Computed properties of Cu2Ge3 (P63/mmc)

Cu2Ge3 was modelled from Au2Ge3 (P63/mmc) by replacing Au by Cu.

The DFT code relaxed the cell in PBEsol, with the DFT code's soft PAW datasets, plane waves to 420 eV, Gaussian smearing of 0.1 eV. A copy was also relaxed with the hybrid HSE06, the machine-learned potential PET-OMAD-S and r2SCAN.

Computing times, on virtual CPUs of a shared AMD EPYC server
Method | k-points | One run
PBEsol | 8×8×3 | 34 s on 1 CPU
r2SCAN | 8×8×3 | 25 s on 1 CPU
HSEsol | 8×8×3 | 73 s on 6 CPUs
HSE06 | 8×8×3 | 43 s on 6 CPUs
PET-OMAD-S | n/a | under 1 s on 1 CPU
One run is the wall time to compute the 10-atom cell from scratch, at fixed geometry with those k-points, plus any analysis of its bands, orbitals and charges, which differs between methods.

PBEsol: This metal's shear constants change too much with the k-mesh or smearing to give. HSE06 tends to make a metal's bands too wide and its moments too large, so a GGA is often nearer to measurement. The density of states is a broadened average over interpolated bands, and can be 20% or more from the value at the Fermi level itself.

The crystal is hexagonal (P63/mmc). Its primitive cell in fractional coordinates:
a, b, c = 3.968, 3.968, 11.748 Å; α, β, γ = 90°, 90°, 120°
Ge 0 0 0.25
Ge 0 0 0.75
Ge 0.3333 0.6667 0.5672
Ge 0.6667 0.3333 0.4328
Ge 0.6667 0.3333 0.0672
Ge 0.3333 0.6667 0.9328
Cu 0.3333 0.6667 0.1467
Cu 0.6667 0.3333 0.8533
Cu 0.6667 0.3333 0.6467
Cu 0.3333 0.6667 0.3533

At 0 K, PBEsol finds no imaginary vibration at the zone centre. In PBEsol it is unstable against its elements.

Formation energy (eV/atom): PBEsol gives 0.069, HSE06 gives 0.178, PET-OMAD-S gives 0.046, r2SCAN gives 0.175
Volume per atom (Å³): PBEsol gives 16.02, HSE06 gives 16.50, PET-OMAD-S gives 15.92, r2SCAN gives 16.23
Bulk modulus (GPa): PBEsol gives 102, HSE06 gives 91, PET-OMAD-S gives 100, r2SCAN gives 99
Density of states at E_F (states/eV per atom): PBEsol gives 0.39, HSE06 gives 0.32, r2SCAN gives 0.36
Highest phonon at Γ (cm⁻¹): PBEsol gives 230, HSE06 gives 223, PET-OMAD-S gives 241, r2SCAN gives 227

It has no band gap in PBEsol. It has none in HSEsol or HSE06 either.